Relaxed structures: HfCuZn

In HfCuZn, every Zn atom was replaced by Cd or In. Each began in the structure of HfCuZn, and the atoms and the lattice relaxed within its symmetry.

HfCuZn (P-62m), relaxed in r2SCAN (VASP):
{"group": "P-62m", "cell": {"a": 6.809, "c": 3.489}, "sites": [["Cu", "1a", 0, 0, 0], ["Cu", "2d", "1/3", "2/3", 0.5], ["Hf", "3f", 0, 0.5913, 0], ["Zn", "3g", 0, 0.2584, 0.5]]}

HfCuZn (P-62m), relaxed in PBEsol (VASP):
{"group": "P-62m", "cell": {"a": 6.759, "c": 3.486}, "sites": [["Cu", "1a", 0, 0, 0], ["Cu", "2d", "1/3", "2/3", 0.5], ["Hf", "3f", 0, 0.5918, 0], ["Zn", "3g", 0, 0.2588, 0.5]]}

HfCuCd (P-62m), unstable to distortion according to a learned potential, relaxed in PBEsol (VASP):
{"group": "P-62m", "cell": {"a": 7.167, "c": 3.483}, "sites": [["Cd", "3g", 0, 0.2654, 0.5], ["Cu", "1a", 0, 0, 0], ["Cu", "2d", "1/3", "2/3", 0.5], ["Hf", "3f", 0, 0.5953, 0]]}

HfCuIn (P-62m), relaxed in PBEsol (VASP):
{"group": "P-62m", "cell": {"a": 6.785, "c": 3.981}, "sites": [["Cu", "1a", 0, 0, 0], ["Cu", "2d", "1/3", "2/3", 0.5], ["Hf", "3f", 0, 0.5822, 0], ["In", "3g", 0, 0.2563, 0.5]]}

HfCuCd (P-62m), held on the lattice of HfCuZn, relaxed in r2SCAN (VASP):
{"group": "P-62m", "cell": {"a": 6.808, "c": 3.491}, "sites": [["Cd", "3g", 0, 0.2604, 0.5], ["Cu", "1a", 0, 0, 0], ["Cu", "2d", "1/3", "2/3", 0.5], ["Hf", "3f", 0, 0.5909, 0]]}

HfCuCd (P-62m), held on the lattice of HfCuZn, relaxed in PBEsol (VASP):
{"group": "P-62m", "cell": {"a": 6.76, "c": 3.486}, "sites": [["Cd", "3g", 0, 0.2607, 0.5], ["Cu", "1a", 0, 0, 0], ["Cu", "2d", "1/3", "2/3", 0.5], ["Hf", "3f", 0, 0.5914, 0]]}
